Ca3ZnAl3In2 (P-62m)

This crystal was built from Ca3ZnAl3Sn2 (P-62m) by replacing Sn by In.

How was it computed?
r2SCAN: meta-GGA DFT (our DFT code), gave the structure
PBEsol: plane-wave DFT (our DFT code), relaxed for itself
SevenNet-0: machine-learned potential, relaxed for itself

Computing times, on virtual CPUs of a shared AMD EPYC server
Method | k-points | One run
r2SCAN (our DFT code) | 5×5×7 | 34 s on 1 CPU
PBEsol (our DFT code) | 5×5×7 | 26 s on 1 CPU
r2SCAN+D3(BJ) (VASP) | 5×5×7 | not given
TM (VASP) | 5×5×7 | not given
HSEsol (our DFT code) | 5×5×7 | 52 s on 4 CPUs
HSE06 (our DFT code) | 5×5×7 | 51 s on 4 CPUs
SevenNet-0 | n/a | under 1 s on 1 CPU
One run is the wall time to compute the 9-atom cell from scratch, at fixed geometry with those k-points, plus any analysis of its bands, orbitals and charges, which differs between methods.

The resistivity is only the part that phonons cause in a perfect, ordered crystal, by the Boltzmann equation with harmonic phonons and no thermal expansion. In tests, half of 74 compounds measured 1.1 to 2 times r2SCAN's value, or 1.2 to 2.1 times PBEsol's, in part from their defects. A quarter measured more, carbides often several times as much, and a few about a third less than was computed. The mean over directions is the inverse of the mean conductivity, and is near a polycrystal's value.

Where are the atoms?
The crystal is hexagonal (P-62m). Its primitive cell in POSCAR format:
Ca3ZnAl3In2
1.0
7.4488 0 0
-3.7244 6.4509 0
0 0 4.3667
Al Ca Zn In
3 3 1 2
Direct
0.7726 0 0.5
0.2274 0.2274 0.5
0 0.7726 0.5
0.4064 0 0
0.5936 0.5936 0
0 0.4064 0
0 0 0
0.3333 0.6667 0.5
0.6667 0.3333 0.5

What is known of its stability?
At 0 K, r2SCAN finds no imaginary vibration in a supercell of 108 atoms.

What does the calculation predict?
Formation energy (eV/atom): r2SCAN gives −0.367, PBEsol gives −0.327, SevenNet-0 gives −0.335
Volume per atom (Å³): r2SCAN gives 23.31, PBEsol gives 22.72, SevenNet-0 gives 23.55
Resistivity from phonons at 300 K (mean over directions), in μΩ cm: r2SCAN gives 28.9, PBEsol gives 28.0
Bulk modulus (GPa): PBEsol gives 51, SevenNet-0 gives 46

It has no band gap in r2SCAN. It has none in HSEsol or HSE06 either.